Relaxed structures: Ga2AlB2N5

In Ga2AlB2N5, one N atom in 25 (next to 2 B) was replaced by C or O. All runs used one cell of 50 atoms, in which the atoms and the lattice relaxed.

Ga2AlB2N5 (Imm2), relaxed in PBE:
{"group": "Imm2", "cell": {"a": 2.912, "b": 14.554, "c": 4.241}, "sites": [["Al", "2b", 0, 0.5, 0.0404], ["B", "4d", 0, 0.0935, 0.0501], ["Ga", "4d", 0, 0.3027, 0.0432], ["N", "2a", 0, 0, 0.2534], ["N", "4d", 0, 0.1832, 0.2522], ["N", "4d", 0, 0.4037, 0.3387]]}

C substituting for N (next to 2 B) in Ga2AlB2N5 (Imm2), 1 in 25, spin-polarized, relaxed in PBE:
50
Lattice="0 5.8044 -4.2673 7.3019 4.3536 2.1341 7.3019 -4.3536 -2.1342" pbc="T T T"
Ga 7.517 1.459 -6.229
N 6.049 1.477 -4.979
N 3.203 4.348 -4.934
N 6.041 4.348 -4.934
B 6.025 0.002 -4.082
B 3.244 2.883 -4.055
B 6 2.883 -4.055
Ga 9.024 2.898 -4.09
Al 11.924 2.9 -4.088
Ga 9.029 5.813 -4.095
Al 11.924 5.821 -4.09
B 3.248 5.8 -4.038
B 5.995 5.8 -4.038
C 4.622 0.001 -3.276
N 7.302 -2.895 -3.2
N 7.332 0.001 -3.211
N 1.952 2.895 -3.186
N 4.622 2.864 -3.186
N 7.291 2.895 -3.186
N 1.945 5.8 -3.189
N 4.622 5.793 -3.178
N 7.299 5.8 -3.189
N 10.524 -0.006 -2.814
N 10.497 2.881 -2.846
N 13.351 2.881 -2.846
N 10.497 5.83 -2.845
Ga 7.498 -1.445 -1.958
Ga 1.745 1.444 -1.952
Ga 7.499 1.444 -1.952
Ga 7.522 7.252 -1.956
Al 4.622 -1.437 -1.889
Al 4.622 1.435 -1.885
B 10.548 1.47 -1.929
B 13.299 1.47 -1.929
Ga 1.758 4.349 -1.948
Al 4.622 4.338 -1.949
Ga 7.485 4.349 -1.948
B 10.521 4.356 -1.948
N 9.238 -1.448 -1.055
N 9.244 1.459 -1.066
N 11.924 1.49 -1.058
N 9.214 4.355 -1.077
N 3.203 1.454 -0.663
N 6.041 1.454 -0.663
N 6.022 4.348 -0.68
B 3.247 2.909 0.225
B 5.996 2.909 0.225
Ga 9.048 2.909 0.176
N 4.622 2.911 1.093
N 7.308 2.905 1.079
